Relaxed structures: VTi2Si2C5

Biaxial strain was applied to VTi2Si2C5 in the (11-20) plane. Positive strain is tensile. Indices refer to the conventional cell of the ordered crystal (P3m1). The atoms and the rest of the lattice relaxed, so that the only stress is the imposed one.

VTi2Si2C5 (P3m1), spin-polarized, relaxed in PBEsol:
{"group": "P3m1", "cell": {"a": 3.18, "c": 13.14}, "sites": [["C", "1a", 0, 0, 0.5518], ["C", "1a", 0, 0, 0.9516], ["C", "1b", "1/3", "2/3", 0.1465], ["C", "1b", "1/3", "2/3", 0.7684], ["C", "1c", "2/3", "1/3", 0.3351], ["Si", "1a", 0, 0, 0.8047], ["Si", "1c", "2/3", "1/3", 0.193], ["Ti", "1a", 0, 0, 0.3962], ["Ti", "1b", "1/3", "2/3", 0.6047], ["V", "1b", "1/3", "2/3", 0.9981]]}

VTi2Si2C5 (P3m1), -1.5% biaxial strain in the (11-20) plane, spin-polarized, relaxed in PBEsol:
{"group": "Cm", "cell": {"a": 5.425, "b": 3.222, "c": 12.943, "beta": 90.0}, "sites": [["C", "2a", 0.0009, 0, 0.5529], ["C", "2a", 0.1669, 0.5, 0.3355], ["C", "2a", 0.3298, 0, 0.1459], ["C", "2a", 0.3357, 0, 0.7694], ["C", "2a", 0.4942, 0.5, 0.9521], ["Si", "2a", 0.1656, 0.5, 0.1922], ["Si", "2a", 0.4996, 0.5, 0.8042], ["Ti", "2a", 0.0037, 0, 0.3963], ["Ti", "2a", 0.3382, 0, 0.6048], ["V", "2a", 0.3321, 0, 0.9966]]}

VTi2Si2C5 (P3m1), -1.5% biaxial strain in the (11-20) plane, spin-polarized, relaxed in HSE06 (doubtful):
{"group": "Cm", "cell": {"a": 5.426, "b": 3.219, "c": 12.986, "beta": 90.0}, "sites": [["C", "2a", 0.0013, 0, 0.5521], ["C", "2a", 0.1656, 0.5, 0.3349], ["C", "2a", 0.3295, 0, 0.1461], ["C", "2a", 0.3363, 0, 0.7692], ["C", "2a", 0.4951, 0.5, 0.9526], ["Si", "2a", 0.0005, 0, 0.8053], ["Si", "2a", 0.1649, 0.5, 0.1924], ["Ti", "2a", 0.0023, 0, 0.3957], ["Ti", "2a", 0.3384, 0, 0.6047], ["V", "2a", 0.3327, 0, 0.997]]}

VTi2Si2C5 (P3m1), +1.5% biaxial strain in the (11-20) plane, spin-polarized, relaxed in PBEsol:
{"group": "Cm", "cell": {"a": 5.59, "b": 3.145, "c": 13.337, "beta": 90.0}, "sites": [["C", "2a", 0.0006, 0, 0.4491], ["C", "2a", 0.164, 0.5, 0.8531], ["C", "2a", 0.1682, 0.5, 0.2323], ["C", "2a", 0.3336, 0, 0.6653], ["C", "2a", 0.4957, 0.5, 0.0489], ["Si", "2a", 0.3325, 0, 0.8065], ["Si", "2a", 0.4996, 0.5, 0.1949], ["Ti", "2a", 0.003, 0, 0.6039], ["Ti", "2a", 0.1704, 0.5, 0.3953], ["V", "2a", 0.1658, 0.5, 0.0007]]}

VTi2Si2C5 (P3m1), +3% biaxial strain in the (11-20) plane, spin-polarized, relaxed in PBEsol:
{"group": "Cm", "cell": {"a": 5.673, "b": 3.117, "c": 13.535, "beta": 90.0}, "sites": [["C", "2a", 0.0011, 0, 0.4499], ["C", "2a", 0.1617, 0.5, 0.8528], ["C", "2a", 0.1694, 0.5, 0.2327], ["C", "2a", 0.3336, 0, 0.6656], ["C", "2a", 0.493, 0.5, 0.049], ["Si", "2a", 0.3315, 0, 0.8061], ["Si", "2a", 0.4994, 0.5, 0.1944], ["Ti", "2a", 0.0052, 0, 0.604], ["Ti", "2a", 0.1733, 0.5, 0.3955], ["V", "2a", 0.1652, 0.5, 0.9999]]}

VTi2Si2C5 (P3m1), +3% biaxial strain in the (11-20) plane, spin-polarized, relaxed in HSE06 (doubtful: the cells may be in different spin or electronic states, so their differences needn't come from the stated change):
{"group": "Cm", "cell": {"a": 5.674, "b": 3.132, "c": 13.579, "beta": 90.0}, "sites": [["C", "2a", 0.0028, 0, 0.4487], ["C", "2a", 0.1571, 0.5, 0.8496], ["C", "2a", 0.1731, 0.5, 0.236], ["C", "2a", 0.3303, 0, 0.6631], ["C", "2a", 0.4987, 0.5, 0.0521], ["Si", "2a", 0.0042, 0, 0.194], ["Si", "2a", 0.3275, 0, 0.8066], ["Ti", "2a", 0.0009, 0, 0.6044], ["Ti", "2a", 0.1738, 0.5, 0.3939], ["V", "2a", 0.165, 0.5, 0.0017]]}

VTi2Si2C5 (P3m1), +3% biaxial strain in the (11-20) plane, other dimensions held, spin-polarized, relaxed in PBEsol:
{"group": "Cm", "cell": {"a": 5.673, "b": 3.18, "c": 13.535, "beta": 90.0}, "sites": [["C", "2a", 0.0008, 0, 0.4495], ["C", "2a", 0.1637, 0.5, 0.8529], ["C", "2a", 0.1684, 0.5, 0.2325], ["C", "2a", 0.3332, 0, 0.6652], ["C", "2a", 0.4958, 0.5, 0.0485], ["Si", "2a", 0.332, 0, 0.8062], ["Si", "2a", 0.5, 0.5, 0.1943], ["Ti", "2a", 0.0029, 0, 0.6043], ["Ti", "2a", 0.1707, 0.5, 0.3961], ["V", "2a", 0.1658, 0.5, 0.0004]]}

VTi2Si2C5 (P3m1), +3% biaxial strain in the (11-20) plane, other dimensions held, spin-polarized, relaxed in HSE06 (doubtful: the cells may be in different spin or electronic states, so their differences needn't come from the stated change):
{"group": "Cm", "cell": {"a": 5.674, "b": 3.18, "c": 13.579, "beta": 90.0}, "sites": [["C", "2a", 0.0022, 0, 0.052], ["C", "2a", 0.0024, 0, 0.4484], ["C", "2a", 0.1578, 0.5, 0.8496], ["C", "2a", 0.1731, 0.5, 0.236], ["C", "2a", 0.3289, 0, 0.6626], ["Si", "2a", 0.0051, 0, 0.194], ["Si", "2a", 0.3275, 0, 0.8065], ["Ti", "2a", 0.1722, 0.5, 0.3941], ["Ti", "2a", 0.4984, 0.5, 0.6045], ["V", "2a", 0.1657, 0.5, 0.0023]]}
